Relaxed structures: SrZrI2

In SrZrI2, every Zr atom was replaced by Ti, Sn or Hf. Each began in the structure of SrZrI2, and the atoms and the lattice relaxed within its symmetry.

SrTiI2 (P-3m1), held on the lattice of SrZrI2, spin-polarized, relaxed in PBEsol (VASP):
{"group": "P-3m1", "cell": {"a": 3.771, "c": 9.282}, "sites": [["I", "2d", "1/3", "2/3", 0.1971], ["Sr", "1b", 0, 0, 0.5], ["Ti", "1a", 0, 0, 0]]}
